Relaxed structures: PtNiGeSi

In PtNiGeSi, every Ni atom was replaced by Ti, Co or Pd. Each began in the structure of PtNiGeSi, and the atoms and the lattice relaxed within its symmetry.

PtNiGeSi (Pmn21), relaxed in optB86b-vdW (VASP):
{"group": "Pmn2_1", "cell": {"a": 3.564, "b": 5.5, "c": 5.937}, "sites": [["Ge", "2a", 0, 0.4271, 0.0915], ["Ni", "2a", 0, 0.7588, 0.8092], ["Pt", "2a", 0, 0.2397, 0.6878], ["Si", "2a", 0, 0.9357, 0.4115]]}

PtNiGeSi (Pmn21), relaxed in OFR2 (VASP):
{"group": "Pmn2_1", "cell": {"a": 3.537, "b": 5.44, "c": 5.898}, "sites": [["Ge", "2a", 0, 0.4277, 0.09], ["Ni", "2a", 0, 0.7574, 0.8074], ["Pt", "2a", 0, 0.2412, 0.6887], ["Si", "2a", 0, 0.9343, 0.4139]]}

PtNiGeSi (Pmn21), relaxed in r2SCAN+rVV10 (our DFT code):
{"group": "Pmn2_1", "cell": {"a": 3.53, "b": 5.439, "c": 5.898}, "sites": [["Ge", "2a", 0, 0.4263, 0.0893], ["Ni", "2a", 0, 0.757, 0.8078], ["Pt", "2a", 0, 0.2409, 0.6882], ["Si", "2a", 0, 0.9329, 0.4148]]}

PtNiGeSi (Pmn21), relaxed in HSE06 (our DFT code):
{"group": "Pmn2_1", "cell": {"a": 3.525, "b": 5.484, "c": 5.857}, "sites": [["Ge", "2a", 0, 0.4275, 0.0912], ["Ni", "2a", 0, 0.758, 0.8092], ["Pt", "2a", 0, 0.2406, 0.6867], ["Si", "2a", 0, 0.9338, 0.413]]}

PtNiGeSi (Pmn21), relaxed in HSEsol+SOC (our DFT code):
{"group": "Pmn2_1", "cell": {"a": 3.512, "b": 5.427, "c": 5.795}, "sites": [["Ge", "2a", 0, 0.4263, 0.0923], ["Ni", "2a", 0, 0.7585, 0.8102], ["Pt", "2a", 0, 0.2426, 0.686], ["Si", "2a", 0, 0.934, 0.4116]]}

PtTiGeSi (Pmn21), relaxed in r2SCAN (our DFT code):
{"group": "Pmn2_1", "cell": {"a": 3.63, "b": 5.607, "c": 6.301}, "sites": [["Ge", "2a", 0, 0.4205, 0.0748], ["Pt", "2a", 0, 0.2412, 0.6839], ["Si", "2a", 0, 0.8955, 0.425], ["Ti", "2a", 0, 0.7755, 0.8163]]}

PtTiGeSi (Pmn21), relaxed in PBEsol (our DFT code):
{"group": "Pmn2_1", "cell": {"a": 3.625, "b": 5.565, "c": 6.231}, "sites": [["Ge", "2a", 0, 0.4188, 0.0776], ["Pt", "2a", 0, 0.2447, 0.6802], ["Si", "2a", 0, 0.8945, 0.4224], ["Ti", "2a", 0, 0.778, 0.8199]]}

PtTiGeSi (Pmn21), relaxed in optB86b-vdW (VASP):
{"group": "Pmn2_1", "cell": {"a": 3.656, "b": 5.63, "c": 6.274}, "sites": [["Ge", "2a", 0, 0.4211, 0.0784], ["Pt", "2a", 0, 0.2425, 0.6805], ["Si", "2a", 0, 0.8966, 0.4219], ["Ti", "2a", 0, 0.7788, 0.8192]]}

PtTiGeSi (Pmn21), relaxed in HSE06 (our DFT code):
{"group": "Pmn2_1", "cell": {"a": 3.619, "b": 5.594, "c": 6.282}, "sites": [["Ge", "2a", 0, 0.4216, 0.0757], ["Pt", "2a", 0, 0.242, 0.6841], ["Si", "2a", 0, 0.8941, 0.4255], ["Ti", "2a", 0, 0.7769, 0.8147]]}

PtTiGeSi (Pmn21), relaxed in HSEsol+SOC (our DFT code):
{"group": "Pmn2_1", "cell": {"a": 3.605, "b": 5.54, "c": 6.211}, "sites": [["Ge", "2a", 0, 0.4207, 0.0769], ["Pt", "2a", 0, 0.2435, 0.6826], ["Si", "2a", 0, 0.8933, 0.4242], ["Ti", "2a", 0, 0.7771, 0.8163]]}

PtCoGeSi (Pmn21), relaxed in optB86b-vdW (VASP):
{"group": "Pmn2_1", "cell": {"a": 3.517, "b": 5.365, "c": 6.031}, "sites": [["Co", "2a", 0, 0.7565, 0.802], ["Ge", "2a", 0, 0.4238, 0.0877], ["Pt", "2a", 0, 0.2449, 0.6949], ["Si", "2a", 0, 0.9435, 0.4153]]}

PtCoGeSi (Pmn21), relaxed in HSE06 (our DFT code):
{"group": "Pmn2_1", "cell": {"a": 3.462, "b": 5.34, "c": 5.978}, "sites": [["Co", "2a", 0, 0.7552, 0.7989], ["Ge", "2a", 0, 0.422, 0.0856], ["Pt", "2a", 0, 0.2444, 0.6929], ["Si", "2a", 0, 0.9333, 0.4226]]}

PtCoGeSi (Pmn21), relaxed in HSEsol+SOC (our DFT code):
{"group": "Pmn2_1", "cell": {"a": 3.443, "b": 5.292, "c": 5.92}, "sites": [["Co", "2a", 0, 0.756, 0.8], ["Ge", "2a", 0, 0.4211, 0.0865], ["Pt", "2a", 0, 0.2462, 0.6924], ["Si", "2a", 0, 0.9344, 0.4211]]}

PtPdGeSi (Pmn21), relaxed in r2SCAN (our DFT code):
{"group": "Pmn2_1", "cell": {"a": 3.577, "b": 5.739, "c": 6.092}, "sites": [["Ge", "2a", 0, 0.4383, 0.0812], ["Pd", "2a", 0, 0.7581, 0.8078], ["Pt", "2a", 0, 0.234, 0.6931], ["Si", "2a", 0, 0.9303, 0.4179]]}

PtPdGeSi (Pmn21), relaxed in optB86b-vdW (VASP):
{"group": "Pmn2_1", "cell": {"a": 3.588, "b": 5.789, "c": 6.101}, "sites": [["Ge", "2a", 0, 0.4391, 0.0828], ["Pd", "2a", 0, 0.7613, 0.8088], ["Pt", "2a", 0, 0.2344, 0.6918], ["Si", "2a", 0, 0.931, 0.4166]]}

PtPdGeSi (Pmn21), relaxed in OFR2 (VASP):
{"group": "Pmn2_1", "cell": {"a": 3.574, "b": 5.715, "c": 6.059}, "sites": [["Ge", "2a", 0, 0.4381, 0.0823], ["Pd", "2a", 0, 0.7596, 0.8083], ["Pt", "2a", 0, 0.2364, 0.6924], ["Si", "2a", 0, 0.9307, 0.4171]]}

PtPdGeSi (Pmn21), relaxed in r2SCAN+rVV10 (our DFT code):
{"group": "Pmn2_1", "cell": {"a": 3.564, "b": 5.718, "c": 6.073}, "sites": [["Ge", "2a", 0, 0.4374, 0.0811], ["Pd", "2a", 0, 0.7589, 0.8084], ["Pt", "2a", 0, 0.2355, 0.6924], ["Si", "2a", 0, 0.9297, 0.418]]}

PtPdGeSi (Pmn21), relaxed in HSE06 (our DFT code):
{"group": "Pmn2_1", "cell": {"a": 3.57, "b": 5.726, "c": 6.057}, "sites": [["Ge", "2a", 0, 0.4378, 0.0822], ["Pd", "2a", 0, 0.7588, 0.8089], ["Pt", "2a", 0, 0.2355, 0.6922], ["Si", "2a", 0, 0.9308, 0.4167]]}

PtPdGeSi (Pmn21), relaxed in HSEsol+SOC (our DFT code):
{"group": "Pmn2_1", "cell": {"a": 3.555, "b": 5.67, "c": 5.995}, "sites": [["Ge", "2a", 0, 0.4369, 0.083], ["Pd", "2a", 0, 0.7595, 0.8097], ["Pt", "2a", 0, 0.2375, 0.6914], ["Si", "2a", 0, 0.9304, 0.4159]]}

PtPdGeSi (Pmn21), held on the lattice of PtNiGeSi, relaxed in r2SCAN (our DFT code):
{"group": "Pmn2_1", "cell": {"a": 3.541, "b": 5.455, "c": 5.92}, "sites": [["Ge", "2a", 0, 0.4273, 0.0836], ["Pd", "2a", 0, 0.762, 0.8125], ["Pt", "2a", 0, 0.2449, 0.6883], ["Si", "2a", 0, 0.9251, 0.4156]]}

PtPdGeSi (Pmn21), held on the lattice of PtNiGeSi, relaxed in optB86b-vdW (VASP):
{"group": "Pmn2_1", "cell": {"a": 3.564, "b": 5.499, "c": 5.938}, "sites": [["Ge", "2a", 0, 0.4278, 0.0857], ["Pd", "2a", 0, 0.7638, 0.8134], ["Pt", "2a", 0, 0.2448, 0.6873], ["Si", "2a", 0, 0.9258, 0.4137]]}

PtPdGeSi (Pmn21), held on the lattice of PtNiGeSi, relaxed in HSE06 (our DFT code):
{"group": "Pmn2_1", "cell": {"a": 3.525, "b": 5.486, "c": 5.856}, "sites": [["Ge", "2a", 0, 0.4291, 0.0851], ["Pd", "2a", 0, 0.7635, 0.8127], ["Pt", "2a", 0, 0.2454, 0.6877], ["Si", "2a", 0, 0.9258, 0.4144]]}

PtPdGeSi (Pmn21), held on the lattice of PtNiGeSi, relaxed in HSEsol+SOC (our DFT code):
{"group": "Pmn2_1", "cell": {"a": 3.512, "b": 5.427, "c": 5.794}, "sites": [["Ge", "2a", 0, 0.4279, 0.0862], ["Pd", "2a", 0, 0.764, 0.8135], ["Pt", "2a", 0, 0.2469, 0.6869], ["Si", "2a", 0, 0.9251, 0.4133]]}
